Monoclinic AgGeTaO5 from first principles

The starting structure is a calculated one from the Open Quantum Materials Database.

We optimised the atoms and lattice with plane-wave r2SCAN in our DFT code, keeping the symmetry. We then ran the hybrid HSE06 (our DFT code) and the hybrid DSH+SOC (our DFT code) on the result. For comparison we relaxed it with PBEsol (our DFT code).

Computing times, on virtual CPUs of a shared AMD EPYC server
Method | k-points | One run
r2SCAN (our DFT code) | 5×5×4 | 85 s on 1 CPU
PBEsol (our DFT code) | 5×5×4 | 44 s on 1 CPU
r2SCAN+D3(BJ)-ATM (our DFT code) | 5×5×4 | 43 s on 1 CPU
v2-sregTM (VASP) | 5×5×4 | not given
HSE06 (our DFT code) | 3×3×2 | 51 s on 1 CPU
DSH+SOC (our DFT code) | 3×3×2 | 3.1 min on 4 CPUs
HSE06+BSE (VASP) | 5×5×4 | not given
One run is the wall time to compute the 16-atom cell from scratch, at fixed geometry with those k-points, plus any analysis of its bands, orbitals and charges, which differs between methods. One run of DSH+SOC (our DFT code) leaves out the run for its permittivity. The time of a method with +BSE in its name includes its semilocal bands and screening, but not the run whose gap it borrows.

DSH is the doubly screened hybrid on PBE, with full exact exchange at short range, a share 1/ε∞ at long range, and a range that follows from the valence electrons' density. By the cell's electronic permittivity in r2SCAN, 1/ε∞ is 23.3%.

{"space_group": "C2/c (No. 15)", "abc_angstrom": [6.91, 9.01, 7.466], "angles": [90, 115.15, 90], "sites": [["O", "4e", 0, 0.0628, 0.75], ["O", "8f", 0.0953, 0.2037, 0.1129], ["O", "8f", 0.301, 0.0655, 0.5909], ["Ge", "4e", 0, 0.3159, 0.25], ["Ag", "4e", 0, 0.6715, 0.25], ["Ta", "4a", 0, 0, 0]]}

Ta has 6 O at 1.95 to 2.01 Å; Ag has 7 O at 2.39 to 2.74 Å; Ge has 4 O at 1.75 Å.

Property | Method and value
Band gap (eV) | r2SCAN gives 2.70, HSE06 gives 3.96, PBEsol gives 2.05, DSH+SOC gives 5.28
Formation energy (eV/atom) | r2SCAN gives −2.068, PBEsol gives −1.891
Volume per atom (Å³) | r2SCAN gives 13.15, PBEsol gives 13.08
Harmonic-mean electron mass (m_e) | r2SCAN gives 0.557, PBEsol gives 0.431
Long-wavelength refractive index | r2SCAN gives 2.07, PBEsol gives 2.20
Highest TO phonon at Γ (cm⁻¹) | r2SCAN gives 942, PBEsol gives 919

In r2SCAN the gap is indirect; the valence edge is mainly Ag d and O p. Excitons were added by the Bethe-Salpeter equation (HSE06+BSE, in VASP), on r2SCAN bands moved rigidly to the gap of HSE06. In tests, such excitons' binding energies lay 10 to 90% above those of published calculations. The ions are held still. In a polar crystal their screening weakens the real binding, at times severalfold if it is well under 1 eV. The equation's k-mesh and limited bands can put its refractive index 5% off, or 10% near the absorption edge. HSE06's gap is often 1 to 3 eV too narrow in a wide-gap crystal, and about 1 eV in a thin film, which puts the excitons too low by as much, and an index up to 15% too high. In HSE06+BSE, the lowest direct exciton's binding energy is 0.52 eV and the mean refractive index at 589 nm is 2.09. The binding energy counts from the smallest direct gap, and that exciton is dark or weak.

At 0 K, r2SCAN finds a vibration that is very soft or unstable.